Relaxed structures: GaAlNAs

One point defect at a time was put into GaAlNAs: N vacancy; Al vacancy; Al-on-Ga antisite. The perfect cell has 28 atoms. Its lattice was held, and the atoms relaxed.

GaAlNAs (R3m), relaxed in PBE (VASP):
{"group": "R3m", "cell": {"a": 3.549, "c": 18.248}, "sites": [["Al", "3a", 0, 0, 0.9848], ["As", "3a", 0, 0, 0.1211], ["Ga", "3a", 0, 0, 0.5173], ["N", "3a", 0, 0, 0.6268]]}

A neutral N vacancy in GaAlNAs (R3m), 28-atom cell, relaxed in PBE (VASP):
{"group": "R3", "cell": {"a": 9.389, "c": 18.248}, "sites": [["Al", "3a", 0, 0, 0.735], ["Al", "9b", 0.0395, 0.231, 0.3975], ["Al", "9b", 0.11, 0.7242, 0.7363], ["As", "3a", 0, 0, 0.5965], ["As", "9b", 0.0346, 0.1891, 0.2587], ["As", "9b", 0.1431, 0.7246, 0.5985], ["Ga", "3a", 0, 0, 0.105], ["Ga", "9b", 0.055, 0.2457, 0.8684], ["Ga", "9b", 0.1468, 0.7278, 0.1996], ["N", "9b", 0.0348, 0.2208, 0.7589], ["N", "9b", 0.144, 0.6987, 0.0908]]}

A neutral Al vacancy in GaAlNAs (R3m), 28-atom cell, relaxed in PBE (VASP):
{"group": "R3", "cell": {"a": 9.389, "c": 18.248}, "sites": [["Al", "9b", 0.0311, 0.2296, 0.6835], ["Al", "9b", 0.1532, 0.7162, 0.016], ["As", "3a", 0, 0, 0.8956], ["As", "9b", 0.055, 0.2417, 0.5478], ["As", "9b", 0.1456, 0.7122, 0.8763], ["Ga", "3a", 0, 0, 0.4807], ["Ga", "9b", 0.0499, 0.2468, 0.1414], ["Ga", "9b", 0.152, 0.7069, 0.4812], ["N", "3a", 0, 0, 0.3729], ["N", "9b", 0.0295, 0.424, 0.7087], ["N", "9b", 0.1375, 0.7012, 0.3736]]}

A neutral Al-on-Ga antisite in GaAlNAs (R3m), 28-atom cell, relaxed in PBE (VASP):
{"group": "R3", "cell": {"a": 9.389, "c": 18.248}, "sites": [["Al", "3a", 0, 0, 0.3359], ["Al", "3a", 0, 0, 0.8724], ["Al", "9b", 0.0475, 0.238, 0.539], ["Al", "9b", 0.1414, 0.7148, 0.8722], ["As", "3a", 0, 0, 0.7357], ["As", "9b", 0.0465, 0.2329, 0.4028], ["As", "9b", 0.1438, 0.7157, 0.7361], ["Ga", "9b", 0.049, 0.2399, 0.0069], ["Ga", "9b", 0.1433, 0.7161, 0.3401], ["N", "3a", 0, 0, 0.2321], ["N", "9b", 0.0474, 0.2377, 0.8971], ["N", "9b", 0.1426, 0.7139, 0.2304]]}
